Crystal record: MgCuCo2N (P4/mmm)

This crystal was modelled from Mn2Cd2N (P4/mmm; itself made from Mn4N by substitution) by replacing Mn by Cu, then replacing Cd by Co, then making a 2 + 2 superlattice of Cu and Mg (001) planes. The last PBE run on this cell left a force of 0.10 eV/Å, so it isn't at rest in the electronic state that this run found.

PBE: plane-wave DFT (VASP), gave the structure
MACE-MPA-0: machine-learned potential, relaxed for itself
rSCAN: meta-GGA DFT (VASP), at the PBE geometry

Computing times, on virtual CPUs of a shared server
Method | k-points | One run
PBE (VASP) | 9×9×2 | 7.4 min on 16 CPUs
rSCAN (VASP) | 9×9×2 | 20 min on 16 CPUs
MACE-MPA-0 | n/a | under 1 s on 1 CPU
One run is the wall time to compute the 20-atom cell from scratch, at fixed geometry with those k-points, plus any analysis of its bands, orbitals and charges, which differs between methods.

The density of states is a broadened average over interpolated bands, and can be 20% or more from the value at the Fermi level itself. The spins were started parallel, and another order may lie lower. A review of the runs doubts the spin moment per atom and density of states from PBE (VASP), as the cell may not be fully relaxed.

The crystal is tetragonal (P4/mmm). Its primitive cell in fractional coordinates:
a, b, c = 4.103, 4.103, 14.288 Å; α, β, γ = 90°, 90°, 90°
N 0.5 0.5 0.1245
N 0.5 0.5 0.3755
N 0.5 0.5 0.627
N 0.5 0.5 0.873
Mg 0.5 0 0.1183
Mg 0.5 0 0.3817
Mg 0 0.5 0.1183
Mg 0 0.5 0.3817
Cu 0.5 0 0.6318
Cu 0.5 0 0.8682
Cu 0 0.5 0.6318
Cu 0 0.5 0.8682
Co 0 0 0.9826
Co 0 0 0.25
Co 0 0 0.5174
Co 0 0 0.75
Co 0.5 0.5 0.9955
Co 0.5 0.5 0.25
Co 0.5 0.5 0.5045
Co 0.5 0.5 0.75

At 0 K, MACE-MPA-0 finds it unstable, with imaginary vibration at the zone centre (down to 55i cm⁻¹). In PBE it is unstable against its elements.

Formation energy (eV/atom): PBE gives 0.221, MACE-MPA-0 gives 0.202
Spin moment per atom (μB): PBE gives 0.43, rSCAN gives 0.65
Volume per atom (Å³): PBE gives 12.02, MACE-MPA-0 gives 11.78
Density of states within 0.4 eV of E_F (states/eV per atom): PBE gives 0.96, rSCAN gives 0.51

It has no band gap in PBE, and the states at the Fermi level are mainly Co d.